Crystal record: TaW2Mo (Pmmm)

The starting structure is that of W (Im-3m), with 1/4 of the W replaced by Ta and 1/4 of the W replaced by Mo in one ordered arrangement.

Method
PBE: plane-wave DFT (Quantum ESPRESSO), gave the structure
PET-OMat-S: machine-learned potential, relaxed for itself

Computing times, on virtual CPUs of a shared server
Method | k-points | One run
PBE (Quantum ESPRESSO) | 12×8×8 | 2.5 min on 8 CPUs
r2SCAN (VASP) | 12×8×8 | not given
PET-OMat-S | n/a | under 1 s on 1 CPU
One run is the wall time to compute the 4-atom cell from scratch, at fixed geometry with those k-points, plus any analysis of its bands, orbitals and charges, which differs between methods.

The density of states is a broadened average over interpolated bands, and can be 20% or more from the value at the Fermi level itself. The Fermi velocity is from interpolated bands, which at times puts it 10 to 20% too low.

Structure
data_TaW2Mo
_symmetry_space_group_name_H-M 'Pmmm'
_symmetry_Int_Tables_number 47
_cell_length_a 3.205
_cell_length_b 4.517
_cell_length_c 4.552
_cell_angle_alpha 90
_cell_angle_beta 90
_cell_angle_gamma 90
loop_
_atom_site_label
_atom_site_fract_x
_atom_site_fract_y
_atom_site_fract_z
Mo1 0.5 0 0.5
Ta1 0 0.5 0.5
W1 0 0 0
W2 0.5 0.5 0

Properties
Property | Method and value
Formation energy (eV/atom) | PBE gives −0.108, PET-OMat-S gives −0.103
Volume per atom (Å³) | PBE gives 16.47, PET-OMat-S gives 16.50
Bulk modulus (GPa) | PET-OMat-S gives 260
Density of states at E_F (states/eV per atom) | PBE gives 0.40
Mean Fermi velocity (10⁵ m/s) | PBE gives 7.4

It has no band gap in PBE, and the states at the Fermi level are mainly W d and Mo d.

Stability
At 0 K, PET-OMat-S finds no imaginary vibration in a supercell of 64 atoms.